Magnetic moments of Dy2Ni2In (P4/mbm)

The starting structure is Materials Project mp-1080118.

Method
VASP relaxed the atoms and the lattice in PBE, with PBE PAW potentials (Ni_pv, In_d, Dy_3), a 520 eV cutoff, Gaussian smearing of 0.1 eV and 4×4×7 k-points along the computed cell's own vectors. The spins are collinear and spin–orbit coupling is left out, so no moment has an orbital part. An atom's moment is the part within a sphere round it, so the atoms' moments needn't add up to the cell's.

Computing times, on virtual CPUs of a shared Intel Xeon server
Method | k-points | Work | Runs | Total CPU time
PBE (VASP) | 4×4×7 | 1 cell of 10 atoms, relaxed | 7 | 8.1 h
A total includes any relaxation, mostly from another method's geometry, and further runs for band edges, spin states, other properties or references, whose cells and meshes can differ.

The 4f electrons of Dy are frozen in the core, as in Dy³⁺, so no computed moment includes theirs. By Hund's rules the free ion has 10 μB, from spin and orbit together, and a crystal's field can lower that. The PBE formation energy is against the pure elements, each relaxed by the same method, and has no fitted corrections. In a test on known compounds, such values lay typically 0.05 eV per atom from measured enthalpies, and over 0.18 in one case of ten. It doesn't show whether the crystal is stable against other compounds.

Structure
The crystal is tetragonal (P4/mbm). Its 10-atom cell in fractional coordinates:
a, b, c = 7.375, 7.375, 3.659 Å; α, β, γ = 90°, 90°, 90°
Ni 0.6194 0.1194 0
Ni 0.3806 0.8806 0
Ni 0.8806 0.6194 0
Ni 0.1194 0.3806 0
In 0.5 0.5 0
In 0 0 0
Dy 0.1757 0.6757 0.5
Dy 0.8243 0.3243 0.5
Dy 0.3243 0.1757 0.5
Dy 0.6757 0.8243 0.5

Spin moments in μB, without the 4f electrons of Dy, in the same order of atoms:
PBE: 0.00 0.00 0.00 0.00 0.00 0.00 0.00 0.00 0.00 0.00

Results
Property | Method and value
Net spin moment of the 10-atom cell, without the 4f electrons of Dy | PBE gives 0.00 μB
Formation energy | PBE gives −0.520 eV/atom
Volume | PBE gives 19.90 Å³ per atom

In PBE the state given has no atom with a moment of 0.1 μB or more, and no gap or one of under 0.1 eV. Its spins started with sizes of 1.5 μB on Ni. The crystal was first relaxed from a start with parallel spins, and two other patterns of signs were then tried at that geometry. Both ended with much the same moments as the first. An order that wasn't tried may lie lower. The relaxation kept the symmetry of the atoms and their starting spins. Any distortions of under 0.02 Å were then averaged out.